Relaxed structures: SnTe2

Films of SnTe2 were cut with (0001), (10-10), (11-20) or (10-11) faces. Each has the bulk's composition, and bare surfaces. The in-plane lattice was held at the bulk's, and all atoms relaxed.

SnTe2 (P-3m1), relaxed in optB86b-vdW (VASP):
{"group": "P-3m1", "cell": {"a": 4.319, "c": 5.78}, "sites": [["Sn", "1a", 0, 0, 0], ["Te", "2d", "1/3", "2/3", 0.3059]]}

SnTe2 (P-3m1), relaxed in optPBE-vdW (VASP):
{"group": "P-3m1", "cell": {"a": 4.402, "c": 5.827}, "sites": [["Sn", "1a", 0, 0, 0], ["Te", "2d", "1/3", "2/3", 0.3047]]}

SnTe2 (P-3m1), relaxed in rev-vdW-DF2 (CP2K):
{"group": "P-3m1", "cell": {"a": 4.407, "c": 5.823}, "sites": [["Sn", "1a", 0, 0, 0], ["Te", "2d", "1/3", "2/3", 0.3055]]}

The (0001) surface of SnTe2 (P-3m1), 11.3 Å film, relaxed in PBEsol (our DFT code):
6
Lattice="4.275 0 0 -2.1375 3.7022 0 0 0 22.1467" pbc="T T F"
Te 2.137 1.234 6.632
Sn 0 0 8.277
Te 0 2.468 10.033
Te 2.137 1.234 12.114
Sn 0 0 13.869
Te 0 2.468 15.515

The (0001) surface of SnTe2 (P-3m1), 11.3 Å film, relaxed in optPBE-vdW (VASP):
6
Lattice="4.4019 0 0 -2.2009 3.8121 0 0 0 22.1467" pbc="T T F"
Te 2.201 1.271 6.559
Sn 0 0 8.223
Te 0 2.541 10.023
Te 2.201 1.271 12.123
Sn 0 0 13.924
Te 0 2.541 15.587

The (0001) surface of SnTe2 (P-3m1), 11.3 Å film, relaxed in rev-vdW-DF2 (CP2K):
6
Lattice="4.407 0 0 -2.2035 3.8165 0 0 0 22.1467" pbc="T T F"
Te 2.203 1.272 6.546
Sn 0 0 8.22
Te 0 2.544 10.022
Te 2.203 1.272 12.125
Sn 0 0 13.927
Te 0 2.544 15.601

The (10-10) surface of SnTe2 (P-3m1), 11.1 Å film, relaxed in PBEsol (our DFT code):
9
Lattice="4.275 0 0 0 5.7121 0 0 0 22.8862" pbc="T T F"
Te 0 2.333 6.636
Sn 2.137 0.435 7.572
Te 0 4.139 8.845
Te 2.137 1.762 10.155
Sn 0 0 11.443
Te 2.137 3.95 12.732
Te 0 1.573 14.041
Sn 2.137 5.277 15.314
Te 0 3.379 16.25

The (10-10) surface of SnTe2 (P-3m1), 11.1 Å film, relaxed in optPBE-vdW (VASP):
9
Lattice="4.4019 0 0 0 5.8273 0 0 0 22.8862" pbc="T T F"
Te 0 2.587 6.473
Sn 2.201 0.576 7.354
Te 0 4.375 8.653
Te 2.201 1.779 10.067
Sn 0 0 11.443
Te 2.201 4.048 12.819
Te 0 1.452 14.233
Sn 2.201 5.252 15.533
Te 0 3.24 16.413

The (10-10) surface of SnTe2 (P-3m1), 11.1 Å film, relaxed in rev-vdW-DF2 (CP2K):
9
Lattice="4.407 0 0 0 5.8232 0 0 0 22.8862" pbc="T T F"
Te 0 2.462 6.461
Sn 2.203 0.487 7.404
Te 0 4.253 8.724
Te 2.203 1.779 10.082
Sn 0 0 11.443
Te 2.203 4.045 12.804
Te 0 1.57 14.162
Sn 2.203 5.336 15.483
Te 0 3.361 16.425

The (11-20) surface of SnTe2 (P-3m1), 10.7 Å film, relaxed in PBEsol (our DFT code):
15
Lattice="5.7121 0 0 0 7.4044 0 0 0 21.5617" pbc="T T F"
Te 3.938 1.149 6.54
Te 1.774 6.256 6.54
Sn 0 3.702 6.6
Sn 0 0 8.614
Te 1.736 2.483 8.596
Te 3.976 4.921 8.596
Te 4.003 1.227 10.781
Sn 0 3.702 10.781
Te 1.709 6.178 10.781
Sn 0 0 12.948
Te 1.736 2.483 12.966
Te 3.976 4.921 12.966
Te 3.938 1.149 15.021
Sn 0 3.702 14.962
Te 1.774 6.256 15.021

The (11-20) surface of SnTe2 (P-3m1), 10.7 Å film, relaxed in optPBE-vdW (VASP):
15
Lattice="5.8273 0 0 0 7.6243 0 0 0 21.5617" pbc="T T F"
Te 4.028 1.147 6.382
Te 1.799 6.477 6.382
Sn 0 3.812 6.458
Sn 0 0 8.543
Te 1.739 2.569 8.519
Te 4.088 5.056 8.519
Te 4.104 1.265 10.781
Sn 0 3.812 10.781
Te 1.723 6.359 10.781
Sn 0 0 13.019
Te 1.739 2.569 13.043
Te 4.088 5.056 13.043
Sn 0 3.812 15.103
Te 4.028 1.147 15.179
Te 1.799 6.477 15.179

The (11-20) surface of SnTe2 (P-3m1), 10.7 Å film, relaxed in rev-vdW-DF2 (CP2K):
15
Lattice="5.8232 0 0 0 7.6331 0 0 0 21.5617" pbc="T T F"
Te 4.029 1.167 6.387
Te 1.794 6.466 6.387
Sn 0 3.817 6.455
Sn 0 0 8.547
Te 1.753 2.565 8.518
Te 4.07 5.068 8.518
Te 4.092 1.268 10.781
Sn 0 3.817 10.781
Te 1.731 6.365 10.781
Sn 0 0 13.014
Te 1.753 2.565 13.044
Te 4.07 5.068 13.044
Sn 0 3.817 15.107
Te 4.029 1.167 15.175
Te 1.794 6.466 15.175

The (10-11) surface of SnTe2 (P-3m1), 9.3 Å film, relaxed in PBEsol (our DFT code):
9
Lattice="4.275 0 0 -2.1375 6.8069 0 0 0 21.4273" pbc="T T F"
Te 0 5.605 6.727
Sn 2.137 1.733 7.42
Te 2.137 4.828 8.741
Te 0 1.323 9.393
Sn 0 4.087 10.714
Te 2.137 0.044 12.034
Te 2.137 3.346 12.686
Sn 2.137 6.441 14.007
Te 0 2.569 14.7

The (10-11) surface of SnTe2 (P-3m1), 9.3 Å film, relaxed in optB86b-vdW (VASP):
9
Lattice="4.3186 0 0 -2.1593 6.8845 0 0 0 21.4273" pbc="T T F"
Te 0 5.663 6.675
Sn 2.159 1.759 7.358
Te 2.159 4.88 8.722
Te 0 1.353 9.363
Sn 0 4.134 10.714
Te 2.159 0.03 12.064
Te 2.159 3.388 12.706
Sn 2.159 6.508 14.069
Te 0 2.604 14.753

The (10-11) surface of SnTe2 (P-3m1), 9.3 Å film, relaxed in optPBE-vdW (VASP):
9
Lattice="4.4019 0 0 -2.2009 6.9636 0 0 0 21.4273" pbc="T T F"
Te 0 5.718 6.628
Sn 2.201 1.757 7.284
Te 2.201 4.938 8.698
Te 0 1.383 9.296
Sn 0 4.181 10.714
Te 2.201 0.015 12.131
Te 2.201 3.424 12.729
Sn 2.201 6.605 14.144
Te 0 2.644 14.799

The (10-11) surface of SnTe2 (P-3m1), 9.3 Å film, relaxed in rev-vdW-DF2 (CP2K):
9
Lattice="4.407 0 0 -2.2035 6.9626 0 0 0 21.4273" pbc="T T F"
Te 0 5.728 6.596
Sn 2.203 1.762 7.303
Te 2.203 4.958 8.701
Te 0 1.362 9.325
Sn 0 4.18 10.714
Te 2.203 0.036 12.102
Te 2.203 3.403 12.726
Sn 2.203 6.599 14.124
Te 0 2.633 14.832
